Relaxed structures: FeMoAs2

Films of FeMoAs2 with (100) faces were cut to different thicknesses. Each has the bulk's composition, and bare surfaces. Indices refer to the conventional cell of the ordered crystal (Pmn21). The in-plane lattice was held at the bulk's, and all atoms relaxed.

The (100) surface of FeMoAs2 (Pmn21), 5.0 Å film, spin-polarized, relaxed in PBE:
12
Lattice="5.8095 0 0 0 6.3431 0 0 0 16.3479" pbc="T T F"
As 2.512 6.313 5.952
As 0.034 3.283 6.059
Fe 1.232 1.553 7.049
Mo 4.19 1.618 6.997
As 2.472 3.204 8.174
Fe 5.002 3.959 8.174
Mo 3.33 5.5 8.174
As 5.786 6.202 8.174
Fe 1.232 1.553 9.299
Mo 4.19 1.618 9.351
As 0.034 3.283 10.289
As 2.512 6.313 10.396

The (100) surface of FeMoAs2 (Pmn21), 6.7 Å film, spin-polarized, relaxed in PBE:
16
Lattice="5.8095 0 0 0 6.3431 0 0 0 18.0219" pbc="T T F"
As 0.328 3.497 6.421
As 3.123 6.065 6.365
Mo 4.269 1.938 6.751
Fe 1.414 1.293 6.859
As 5.465 0.371 8.137
Mo 1.517 5.121 8.124
Fe 4.472 4.313 8.189
As 2.547 2.775 8.264
Fe 1.337 1.141 9.833
As 3.263 5.947 9.757
Mo 4.292 1.949 9.898
As 0.344 3.542 9.885
Fe 4.396 4.465 11.163
Mo 1.541 5.109 11.27
As 5.481 0.325 11.601
As 2.686 2.894 11.657

The (100) surface of FeMoAs2 (Pmn21), 8.4 Å film, spin-polarized, relaxed in PBE:
20
Lattice="5.8095 0 0 0 6.3431 0 0 0 19.6958" pbc="T T F"
As 0.363 3.484 6.404
As 3.154 6.035 6.377
Mo 4.284 1.943 6.726
Fe 1.442 1.277 6.861
As 5.479 0.396 8.139
Fe 4.447 4.334 8.09
As 2.548 2.785 8.228
Mo 1.535 5.151 8.151
Fe 1.409 1.161 9.848
Mo 4.325 1.943 9.848
As 0.241 3.678 9.848
As 3.284 5.84 9.848
As 2.548 2.785 11.468
Mo 1.535 5.151 11.545
As 5.479 0.396 11.557
Fe 4.447 4.334 11.605
Fe 1.442 1.277 12.835
Mo 4.284 1.943 12.97
As 0.363 3.484 13.292
As 3.154 6.035 13.319

The (100) surface of FeMoAs2 (Pmn21), 10.0 Å film, spin-polarized, relaxed in PBE:
24
Lattice="5.8095 0 0 0 6.3431 0 0 0 21.3698" pbc="T T F"
As 0.361 3.486 6.39
As 3.152 6.046 6.365
Mo 4.28 1.944 6.734
Fe 1.439 1.284 6.867
As 5.476 0.394 8.136
Fe 4.448 4.34 8.073
Mo 1.533 5.156 8.131
As 2.548 2.803 8.224
Fe 1.436 1.16 9.776
As 0.222 3.682 9.836
As 3.292 5.827 9.832
Mo 4.309 1.936 9.858
As 5.588 0.51 11.534
As 2.518 2.656 11.538
Mo 1.5 5.107 11.511
Fe 4.373 4.331 11.594
As 3.261 5.974 13.145
Mo 4.277 1.985 13.239
As 0.334 3.566 13.234
Fe 1.362 1.169 13.296
Fe 4.37 4.456 14.503
Mo 1.53 5.116 14.636
As 5.448 0.315 14.98
As 2.658 2.874 15.005
